Relaxed structures: LaSn

Films of LaSn with (001) faces were cut to different thicknesses. Each has the bulk's composition, and bare surfaces. The in-plane lattice was held at the bulk's, and all atoms relaxed.

The (001) surface of LaSn (Cmcm), 6.6 Å film, relaxed in r2SCAN:
6
Lattice="6.4745 0.0024 0 -1.806 4.4836 0 0 0 17.3833" pbc="T T F"
La 1.369 0.551 6.447
Sn 4.806 1.936 6.392
Sn 0.015 2.612 8.692
La 3.105 3.856 8.692
La 1.369 0.551 10.936
Sn 4.806 1.936 10.991

The (001) surface of LaSn (Cmcm), 6.6 Å film, relaxed in PBEsol:
6
Lattice="6.3823 0.0001 0 -1.7819 4.4237 0 0 0 17.3833" pbc="T T F"
Sn 4.712 1.898 6.417
La 1.388 0.559 6.486
Sn -0.002 2.57 8.692
La 3.047 3.798 8.692
La 1.388 0.559 10.897
Sn 4.712 1.898 10.966

The (001) surface of LaSn (Cmcm), 8.8 Å film, relaxed in r2SCAN:
8
Lattice="6.4745 0.0024 0 -1.806 4.4836 0 0 0 19.575" pbc="T T F"
La 1.476 0.594 6.411
Sn 4.865 1.96 6.38
Sn 0.11 2.65 8.614
La 3.166 3.881 8.626
La 1.503 0.605 10.949
Sn 4.558 1.836 10.961
Sn -0.197 2.526 13.195
La 3.193 3.892 13.164

The (001) surface of LaSn (Cmcm), 8.8 Å film, relaxed in PBEsol:
8
Lattice="6.3823 0.0001 0 -1.7819 4.4237 0 0 0 19.575" pbc="T T F"
Sn 4.755 1.915 6.422
La 1.454 0.586 6.475
Sn 0.064 2.597 8.654
La 3.091 3.816 8.659
La 1.51 0.608 10.916
Sn 4.536 1.827 10.921
La 3.147 3.838 13.1
Sn -0.155 2.508 13.153

The (001) surface of LaSn (Cmcm), 11.0 Å film, relaxed in r2SCAN:
10
Lattice="6.4745 0.0024 0 -1.806 4.4836 0 0 0 21.7667" pbc="T T F"
Sn 4.838 1.949 6.336
La 1.424 0.574 6.426
Sn 0.008 2.609 8.645
La 3.117 3.861 8.606
La 1.504 0.606 10.883
Sn 4.528 1.824 10.883
Sn 0.008 2.609 13.121
La 3.117 3.861 13.16
La 1.424 0.574 15.34
Sn 4.838 1.949 15.43

The (001) surface of LaSn (Cmcm), 11.0 Å film, relaxed in PBEsol:
10
Lattice="6.3823 0.0001 0 -1.7819 4.4237 0 0 0 21.7667" pbc="T T F"
Sn 4.75 1.913 6.393
La 1.434 0.578 6.501
La 3.062 3.804 8.643
Sn -0.002 2.57 8.684
La 1.479 0.596 10.883
Sn 4.477 1.803 10.883
Sn -0.002 2.57 13.083
La 3.062 3.804 13.124
La 1.434 0.578 15.266
Sn 4.75 1.913 15.373

The (001) surface of LaSn (Cmcm), 13.2 Å film, relaxed in r2SCAN:
12
Lattice="6.4745 0.0024 0 -1.806 4.4836 0 0 0 23.9584" pbc="T T F"
Sn 4.847 1.952 6.316
La 1.452 0.585 6.425
Sn 0.02 2.614 8.621
La 3.137 3.869 8.583
La 1.509 0.608 10.863
Sn 4.569 1.84 10.882
Sn 0.1 2.646 13.076
La 3.16 3.878 13.096
Sn 4.648 1.872 15.337
La 1.531 0.617 15.375
La 3.216 3.901 17.534
Sn -0.179 2.533 17.642

The (001) surface of LaSn (Cmcm), 13.2 Å film, relaxed in PBEsol:
12
Lattice="6.3823 0.0001 0 -1.7819 4.4237 0 0 0 23.9584" pbc="T T F"
Sn 4.779 1.925 6.39
La 1.474 0.594 6.514
La 3.096 3.818 8.628
Sn 0.029 2.582 8.683
La 1.495 0.602 10.882
Sn 4.524 1.822 10.888
Sn 0.077 2.602 13.07
La 3.105 3.821 13.076
La 1.504 0.606 15.33
Sn 4.571 1.841 15.275
La 3.127 3.83 17.444
Sn -0.178 2.499 17.569
